VNi5Cd2C2 (P4/mbm)

The starting structure is that of Mg2VIr5B2 (P4/mbm), with Ir replaced by Ni, B replaced by C, and Mg replaced by Cd.

Method
VASP relaxed the atoms and the lattice in PBE, with PBE PAW potentials (C, V_pv, Ni_pv, Cd), a 520 eV cutoff, Gaussian smearing of 0.1 eV and 3×3×10 k-points along the computed cell's own vectors. The spins are collinear and spin–orbit coupling is left out, so no moment has an orbital part. An atom's moment is the part within a sphere round it, so the atoms' moments needn't add up to the cell's.

Computing times, on virtual CPUs of a shared Intel Xeon server
Method | k-points | Work | Runs | Total CPU time
PBE (VASP) | 3×3×10 | 1 cell of 20 atoms, relaxed | 5 | 5.4 h
A total includes any relaxation, mostly from another method's geometry, and further runs for band edges, spin states, other properties or references, whose cells and meshes can differ.

A machine-learned potential finds that the relaxed structure, once disturbed, distorts and gains about 25 meV per atom or more. The PBE formation energy is against the pure elements, each relaxed by the same method, and has no fitted corrections. In a test on known compounds, such values lay typically 0.05 eV per atom from measured enthalpies, and over 0.18 in one case of ten.

Results
Property | Method and value
Net spin moment of the 20-atom cell | PBE gives 0.70 μB
Formation energy | PBE gives 0.288 eV/atom
Volume | PBE gives 11.80 Å³ per atom

In PBE the state given has parallel spins, and no gap or one of under 0.1 eV. Its spins started with sizes of 2.5 μB on V and 1.5 μB on Ni. The crystal was first relaxed from a start with parallel spins, and two other patterns of signs were then tried at that geometry. Both ended with much the same moments as the first. An order that wasn't tried may lie lower. The relaxation kept the symmetry of the atoms and their starting spins. Any distortions of under 0.02 Å were then averaged out.

As the formation energy is positive, the crystal is unstable against its elements in this method.

Structure
The crystal is tetragonal, P4/mbm (No. 127), with a = 9.341 Å, c = 2.705 Å. These and the sites are of the conventional cell, and the computed one has 20 atoms.

Element | Site | Position | Spin moment in PBE (μB)
C | 4g | 0.1141, 0.3859, 0 | 0.00
V | 2a | 0, 0, 0 | 0.25
Ni | 2c | 0, 1/2, 1/2 | 0.00
Ni | 8j | 0.0620, 0.2414, 1/2 | 0.02
Cd | 4g | 0.3124, 0.1876, 0 | 0.00